Relaxed structures: Ti4NiAg

Biaxial strain was applied to Ti4NiAg in the (110) plane. Positive strain is tensile. The atoms and the rest of the lattice relaxed, so that the only stress is the imposed one.

Ti4NiAg (P4/mmm), relaxed in HSEsol:
{"group": "P4/mmm", "cell": {"a": 2.934, "c": 10.674}, "sites": [["Ag", "1d", 0.5, 0.5, 0.5], ["Ni", "1a", 0, 0, 0], ["Ti", "2g", 0, 0, 0.3121], ["Ti", "2h", 0.5, 0.5, 0.1432]]}

Ti4NiAg (P4/mmm), -2% biaxial strain in the (110) plane, relaxed in r2SCAN:
{"group": "Cmmm", "cell": {"a": 4.117, "b": 4.296, "c": 10.517}, "sites": [["Ag", "2c", 0, 0.5, 0.5], ["Ni", "2a", 0, 0, 0], ["Ti", "4k", 0, 0, 0.3144], ["Ti", "4l", 0, 0.5, 0.1433]]}

Ti4NiAg (P4/mmm), -2% biaxial strain in the (110) plane, relaxed in PBEsol:
{"group": "Cmmm", "cell": {"a": 4.084, "b": 4.263, "c": 10.42}, "sites": [["Ag", "2c", 0, 0.5, 0.5], ["Ni", "2a", 0, 0, 0], ["Ti", "4k", 0, 0, 0.315], ["Ti", "4l", 0, 0.5, 0.1437]]}

Ti4NiAg (P4/mmm), -2% biaxial strain in the (110) plane, relaxed in r2SCAN+rVV10:
{"group": "Cmmm", "cell": {"a": 4.103, "b": 4.282, "c": 10.485}, "sites": [["Ag", "2c", 0, 0.5, 0.5], ["Ni", "2a", 0, 0, 0], ["Ti", "4k", 0, 0, 0.3149], ["Ti", "4l", 0, 0.5, 0.1435]]}

Ti4NiAg (P4/mmm), -2% biaxial strain in the (110) plane, relaxed in HSE06:
{"group": "Cmmm", "cell": {"a": 4.101, "b": 4.274, "c": 10.598}, "sites": [["Ag", "2c", 0, 0.5, 0.5], ["Ni", "2a", 0, 0, 0], ["Ti", "4k", 0, 0, 0.3122], ["Ti", "4l", 0, 0.5, 0.1436]]}

Ti4NiAg (P4/mmm), -2% biaxial strain in the (110) plane, relaxed in HSEsol:
{"group": "Cmmm", "cell": {"a": 4.068, "b": 4.241, "c": 10.453}, "sites": [["Ag", "2c", 0, 0.5, 0.5], ["Ni", "2a", 0, 0, 0], ["Ti", "4k", 0, 0, 0.3131], ["Ti", "4l", 0, 0.5, 0.1437]]}

Ti4NiAg (P4/mmm), -1% biaxial strain in the (110) plane, relaxed in r2SCAN:
{"group": "Cmmm", "cell": {"a": 4.159, "b": 4.25, "c": 10.624}, "sites": [["Ag", "2c", 0, 0.5, 0.5], ["Ni", "2a", 0, 0, 0], ["Ti", "4k", 0, 0, 0.314], ["Ti", "4l", 0, 0.5, 0.143]]}

Ti4NiAg (P4/mmm), -1% biaxial strain in the (110) plane, relaxed in PBEsol:
{"group": "Cmmm", "cell": {"a": 4.126, "b": 4.216, "c": 10.526}, "sites": [["Ag", "2c", 0, 0.5, 0.5], ["Ni", "2a", 0, 0, 0], ["Ti", "4k", 0, 0, 0.3146], ["Ti", "4l", 0, 0.5, 0.1435]]}

Ti4NiAg (P4/mmm), -1% biaxial strain in the (110) plane, relaxed in r2SCAN+rVV10:
{"group": "Cmmm", "cell": {"a": 4.145, "b": 4.236, "c": 10.592}, "sites": [["Ag", "2c", 0, 0.5, 0.5], ["Ni", "2a", 0, 0, 0], ["Ti", "4k", 0, 0, 0.3145], ["Ti", "4l", 0, 0.5, 0.1432]]}

Ti4NiAg (P4/mmm), -1% biaxial strain in the (110) plane, relaxed in HSE06:
{"group": "Cmmm", "cell": {"a": 4.143, "b": 4.229, "c": 10.707}, "sites": [["Ag", "2c", 0, 0.5, 0.5], ["Ni", "2a", 0, 0, 0], ["Ti", "4k", 0, 0, 0.3117], ["Ti", "4l", 0, 0.5, 0.1434]]}

Ti4NiAg (P4/mmm), -1% biaxial strain in the (110) plane, relaxed in HSEsol:
{"group": "Cmmm", "cell": {"a": 4.11, "b": 4.196, "c": 10.559}, "sites": [["Ag", "2c", 0, 0.5, 0.5], ["Ni", "2a", 0, 0, 0], ["Ti", "4k", 0, 0, 0.3127], ["Ti", "4l", 0, 0.5, 0.1435]]}

Ti4NiAg (P4/mmm), +1% biaxial strain in the (110) plane, relaxed in r2SCAN:
{"group": "Cmmm", "cell": {"a": 4.15, "b": 4.244, "c": 10.839}, "sites": [["Ag", "2c", 0, 0.5, 0.5], ["Ni", "2a", 0, 0, 0], ["Ti", "4k", 0, 0, 0.313], ["Ti", "4l", 0, 0.5, 0.1425]]}

Ti4NiAg (P4/mmm), +1% biaxial strain in the (110) plane, relaxed in PBEsol:
{"group": "Cmmm", "cell": {"a": 4.118, "b": 4.209, "c": 10.739}, "sites": [["Ag", "2c", 0, 0.5, 0.5], ["Ni", "2a", 0, 0, 0], ["Ti", "4k", 0, 0, 0.3138], ["Ti", "4l", 0, 0.5, 0.143]]}

Ti4NiAg (P4/mmm), +1% biaxial strain in the (110) plane, relaxed in r2SCAN+rVV10:
{"group": "Cmmm", "cell": {"a": 4.137, "b": 4.229, "c": 10.806}, "sites": [["Ag", "2c", 0, 0.5, 0.5], ["Ni", "2a", 0, 0, 0], ["Ti", "4k", 0, 0, 0.3137], ["Ti", "4l", 0, 0.5, 0.1427]]}

Ti4NiAg (P4/mmm), +1% biaxial strain in the (110) plane, relaxed in HSE06:
{"group": "Cmmm", "cell": {"a": 4.137, "b": 4.226, "c": 10.923}, "sites": [["Ag", "2c", 0, 0.5, 0.5], ["Ni", "2a", 0, 0, 0], ["Ti", "4k", 0, 0, 0.3106], ["Ti", "4l", 0, 0.5, 0.143]]}

Ti4NiAg (P4/mmm), +1% biaxial strain in the (110) plane, relaxed in HSEsol:
{"group": "Cmmm", "cell": {"a": 4.103, "b": 4.193, "c": 10.773}, "sites": [["Ag", "2c", 0, 0.5, 0.5], ["Ni", "2a", 0, 0, 0], ["Ti", "4k", 0, 0, 0.3117], ["Ti", "4l", 0, 0.5, 0.143]]}

Ti4NiAg (P4/mmm), +2% biaxial strain in the (110) plane, relaxed in r2SCAN:
{"group": "Cmmm", "cell": {"a": 4.102, "b": 4.286, "c": 10.946}, "sites": [["Ag", "2c", 0, 0.5, 0.5], ["Ni", "2a", 0, 0, 0], ["Ti", "4k", 0, 0, 0.3125], ["Ti", "4l", 0, 0.5, 0.1423]]}

Ti4NiAg (P4/mmm), +2% biaxial strain in the (110) plane, relaxed in PBEsol:
{"group": "Cmmm", "cell": {"a": 4.071, "b": 4.251, "c": 10.845}, "sites": [["Ag", "2c", 0, 0.5, 0.5], ["Ni", "2a", 0, 0, 0], ["Ti", "4k", 0, 0, 0.3134], ["Ti", "4l", 0, 0.5, 0.1429]]}

Ti4NiAg (P4/mmm), +2% biaxial strain in the (110) plane, relaxed in r2SCAN+rVV10:
{"group": "Cmmm", "cell": {"a": 4.089, "b": 4.271, "c": 10.913}, "sites": [["Ag", "2c", 0, 0.5, 0.5], ["Ni", "2a", 0, 0, 0], ["Ti", "4k", 0, 0, 0.3132], ["Ti", "4l", 0, 0.5, 0.1425]]}

Ti4NiAg (P4/mmm), +2% biaxial strain in the (110) plane, relaxed in HSE06:
{"group": "Cmmm", "cell": {"a": 4.094, "b": 4.268, "c": 11.031}, "sites": [["Ag", "2c", 0, 0.5, 0.5], ["Ni", "2a", 0, 0, 0], ["Ti", "4k", 0, 0, 0.3099], ["Ti", "4l", 0, 0.5, 0.1427]]}

Ti4NiAg (P4/mmm), +2% biaxial strain in the (110) plane, relaxed in HSEsol:
{"group": "Cmmm", "cell": {"a": 4.059, "b": 4.234, "c": 10.879}, "sites": [["Ag", "2c", 0, 0.5, 0.5], ["Ni", "2a", 0, 0, 0], ["Ti", "4k", 0, 0, 0.311], ["Ti", "4l", 0, 0.5, 0.1427]]}

Ti4NiAg (P4/mmm), +2% biaxial strain in the (110) plane, other dimensions held, relaxed in r2SCAN:
{"group": "Cmmm", "cell": {"a": 4.201, "b": 4.286, "c": 10.946}, "sites": [["Ag", "2c", 0, 0.5, 0.5], ["Ni", "2a", 0, 0, 0], ["Ti", "4k", 0, 0, 0.3119], ["Ti", "4l", 0, 0.5, 0.1419]]}

Ti4NiAg (P4/mmm), +2% biaxial strain in the (110) plane, other dimensions held, relaxed in PBEsol:
{"group": "Cmmm", "cell": {"a": 4.168, "b": 4.251, "c": 10.845}, "sites": [["Ag", "2c", 0, 0.5, 0.5], ["Ni", "2a", 0, 0, 0], ["Ti", "4k", 0, 0, 0.3128], ["Ti", "4l", 0, 0.5, 0.1425]]}

Ti4NiAg (P4/mmm), +2% biaxial strain in the (110) plane, other dimensions held, relaxed in r2SCAN+rVV10:
{"group": "Cmmm", "cell": {"a": 4.187, "b": 4.271, "c": 10.913}, "sites": [["Ag", "2c", 0, 0.5, 0.5], ["Ni", "2a", 0, 0, 0], ["Ti", "4k", 0, 0, 0.3126], ["Ti", "4l", 0, 0.5, 0.1421]]}

Ti4NiAg (P4/mmm), +2% biaxial strain in the (110) plane, other dimensions held, relaxed in HSE06:
{"group": "Cmmm", "cell": {"a": 4.185, "b": 4.268, "c": 11.031}, "sites": [["Ag", "2c", 0, 0.5, 0.5], ["Ni", "2a", 0, 0, 0], ["Ti", "4k", 0, 0, 0.309], ["Ti", "4l", 0, 0.5, 0.1423]]}

Ti4NiAg (P4/mmm), +2% biaxial strain in the (110) plane, other dimensions held, relaxed in HSEsol:
{"group": "Cmmm", "cell": {"a": 4.151, "b": 4.234, "c": 10.879}, "sites": [["Ag", "2c", 0, 0.5, 0.5], ["Ni", "2a", 0, 0, 0], ["Ti", "4k", 0, 0, 0.3103], ["Ti", "4l", 0, 0.5, 0.1424]]}
